Relaxed structures: Li2TiMoO6

In Li2TiMoO6, a fraction x of the Li atoms was replaced by Na. Every composition used one cell of 10 atoms with 2 of these sites, and the atoms and the lattice relaxed.

Li2TiMoO6 (R3), relaxed in PBEsol (VASP):
{"group": "R3", "cell": {"a": 5.051, "c": 13.536}, "sites": [["Li", "3a", 0, 0, 0.2757], ["Li", "3a", 0, 0, 0.7873], ["Mo", "3a", 0, 0, 0.9984], ["O", "9b", 0.0474, 0.3349, 0.0624], ["O", "9b", 0.0522, 0.7067, 0.5641], ["Ti", "3a", 0, 0, 0.5028]]}
